Relaxed structures: Li2PdH2

In Li2PdH2, every Li atom was replaced by Na or Cu. Each began in the structure of Li2PdH2, and the atoms and the lattice relaxed within its symmetry.

Li2PdH2 (I4/mmm), relaxed in PBE (VASP):
{"group": "I4/mmm", "cell": {"a": 3.119, "c": 10.296}, "sites": [["H", "4e", 0, 0, 0.1634], ["Li", "4e", 0, 0, 0.3541], ["Pd", "2a", 0, 0, 0]]}

Li2PdH2 (I4/mmm), relaxed in r2SCAN (our DFT code):
{"group": "I4/mmm", "cell": {"a": 3.089, "c": 10.264}, "sites": [["H", "4e", 0, 0, 0.1627], ["Li", "4e", 0, 0, 0.3543], ["Pd", "2a", 0, 0, 0]]}

Na2PdH2 (I4/mmm), relaxed in PBE (VASP):
{"group": "I4/mmm", "cell": {"a": 3.593, "c": 11.34}, "sites": [["H", "4e", 0, 0, 0.1493], ["Na", "4e", 0, 0, 0.3598], ["Pd", "2a", 0, 0, 0]]}

Na2PdH2 (I4/mmm), relaxed in r2SCAN (our DFT code):
{"group": "I4/mmm", "cell": {"a": 3.539, "c": 11.251}, "sites": [["H", "4e", 0, 0, 0.1498], ["Na", "4e", 0, 0, 0.36], ["Pd", "2a", 0, 0, 0]]}

Cu2PdH2 (I4/mmm), unstable to distortion according to a learned potential, relaxed in PBEsol (our DFT code):
{"group": "I4/mmm", "cell": {"a": 2.835, "c": 10.719}, "sites": [["Cu", "4e", 0, 0, 0.332], ["H", "4e", 0, 0, 0.1641], ["Pd", "2a", 0, 0, 0]]}

Cu2PdH2 (I4/mmm), unstable to distortion according to a learned potential, relaxed in r2SCAN (our DFT code):
{"group": "I4/mmm", "cell": {"a": 2.88, "c": 10.638}, "sites": [["Cu", "4e", 0, 0, 0.3318], ["H", "4e", 0, 0, 0.1642], ["Pd", "2a", 0, 0, 0]]}

Cu2PdH2 (I4/mmm), unstable to distortion according to a learned potential, relaxed in PBE (SIESTA):
{"group": "I4/mmm", "cell": {"a": 2.893, "c": 10.824}, "sites": [["Cu", "4e", 0, 0, 0.3324], ["H", "4e", 0, 0, 0.1639], ["Pd", "2a", 0, 0, 0]]}

Cu2PdH2 (I4/mmm), held on the lattice of Li2PdH2, relaxed in r2SCAN (our DFT code):
{"group": "I4/mmm", "cell": {"a": 3.089, "c": 10.265}, "sites": [["Cu", "4e", 0, 0, 0.3357], ["H", "4e", 0, 0, 0.1672], ["Pd", "2a", 0, 0, 0]]}

Cu2PdH2 (I4/mmm), held on the lattice of Li2PdH2, relaxed in PBE (SIESTA):
{"group": "I4/mmm", "cell": {"a": 3.113, "c": 10.321}, "sites": [["Cu", "4e", 0, 0, 0.3363], ["H", "4e", 0, 0, 0.1676], ["Pd", "2a", 0, 0, 0]]}
